Relaxed structures: Hf3SSe3Te2

One point defect at a time was put into Hf3SSe3Te2: S vacancy; Te vacancy (site 1 of 2). The perfect cell has 36 atoms. Its lattice was held, and the atoms relaxed.

A neutral S vacancy in Hf3SSe3Te2 (P3m1), 36-atom cell, relaxed in r2SCAN+D3(BJ):
{"group": "P3m1", "cell": {"a": 7.587, "c": 19.148}, "sites": [["Hf", "1c", "2/3", "1/3", 0.0053], ["Hf", "1c", "2/3", "1/3", 0.3249], ["Hf", "1c", "2/3", "1/3", 0.6729], ["Hf", "3d", 0.1666, 0.3333, 0.3251], ["Hf", "3d", 0.1667, 0.3334, 0.0067], ["Hf", "3d", 0.1695, 0.3389, 0.671], ["S", "3d", 0.0021, 0.501, 0.7426], ["Se", "1a", 0, 0, 0.0848], ["Se", "1b", "1/3", "2/3", 0.247], ["Se", "1b", "1/3", "2/3", 0.5888], ["Se", "3d", 0.3318, 0.1659, 0.5925], ["Se", "3d", 0.3333, 0.1666, 0.2469], ["Se", "3d", 0.5006, 0.0012, 0.0843], ["Te", "1a", 0, 0, 0.4221], ["Te", "1b", "1/3", "2/3", 0.9098], ["Te", "3d", 0.3315, 0.1658, 0.909], ["Te", "3d", 0.5002, 0.0003, 0.4222]]}

A neutral S vacancy in Hf3SSe3Te2 (P3m1), 36-atom cell, relaxed in rVV10:
{"group": "P3m1", "cell": {"a": 7.667, "c": 19.164}, "sites": [["Hf", "1c", "2/3", "1/3", 0.0051], ["Hf", "1c", "2/3", "1/3", 0.3248], ["Hf", "1c", "2/3", "1/3", 0.6748], ["Hf", "3d", 0.1666, 0.3332, 0.3252], ["Hf", "3d", 0.1667, 0.3335, 0.0067], ["Hf", "3d", 0.1735, 0.3469, 0.6704], ["S", "3d", 0.0023, 0.5012, 0.7439], ["Se", "1a", 0, 0, 0.0863], ["Se", "1b", "1/3", "2/3", 0.2456], ["Se", "1b", "1/3", "2/3", 0.5857], ["Se", "3d", 0.3287, 0.1644, 0.5921], ["Se", "3d", 0.3333, 0.1667, 0.2455], ["Se", "3d", 0.5006, 0.0012, 0.0858], ["Te", "1a", 0, 0, 0.424], ["Te", "1b", "1/3", "2/3", 0.9079], ["Te", "3d", 0.3313, 0.1657, 0.9071], ["Te", "3d", 0.5003, 0.0006, 0.4241]]}

A neutral Te vacancy (site 1 of 2) in Hf3SSe3Te2 (P3m1), 36-atom cell, relaxed in r2SCAN+D3(BJ):
{"group": "P3m1", "cell": {"a": 7.587, "c": 19.148}, "sites": [["Hf", "1b", "1/3", "2/3", 0.006], ["Hf", "1b", "1/3", "2/3", 0.3242], ["Hf", "1b", "1/3", "2/3", 0.6736], ["Hf", "3d", 0.3271, 0.1635, 0.0075], ["Hf", "3d", 0.333, 0.1665, 0.6731], ["Hf", "3d", 0.3333, 0.1667, 0.3243], ["S", "1c", "2/3", "1/3", 0.7428], ["S", "3d", 0.1662, 0.3324, 0.7432], ["Se", "1a", 0, 0, 0.2461], ["Se", "1a", 0, 0, 0.5912], ["Se", "1c", "2/3", "1/3", 0.0824], ["Se", "3d", 0.0006, 0.5003, 0.5916], ["Se", "3d", 0.1678, 0.3356, 0.0848], ["Se", "3d", 0.5001, 0.0001, 0.246], ["Te", "1c", "2/3", "1/3", 0.4213], ["Te", "3d", 0.1667, 0.3334, 0.4213], ["Te", "3d", 0.501, 0.0021, 0.9097]]}

A neutral Te vacancy (site 1 of 2) in Hf3SSe3Te2 (P3m1), 36-atom cell, relaxed in rVV10:
{"group": "P3m1", "cell": {"a": 7.667, "c": 19.164}, "sites": [["Hf", "1b", "1/3", "2/3", 0.0053], ["Hf", "1b", "1/3", "2/3", 0.3242], ["Hf", "1b", "1/3", "2/3", 0.674], ["Hf", "3d", 0.3321, 0.1661, 0.0072], ["Hf", "3d", 0.3329, 0.1665, 0.6737], ["Hf", "3d", 0.3332, 0.1666, 0.3243], ["S", "1c", "2/3", "1/3", 0.7442], ["S", "3d", 0.1662, 0.3325, 0.7446], ["Se", "1a", 0, 0, 0.2446], ["Se", "1a", 0, 0, 0.5898], ["Se", "1c", "2/3", "1/3", 0.0843], ["Se", "3d", 0.0005, 0.5002, 0.5903], ["Se", "3d", 0.1666, 0.3331, 0.0856], ["Se", "3d", 0.5, 0.0001, 0.2445], ["Te", "1c", "2/3", "1/3", 0.4231], ["Te", "3d", 0.1667, 0.3335, 0.4231], ["Te", "3d", 0.5009, 0.0018, 0.9075]]}
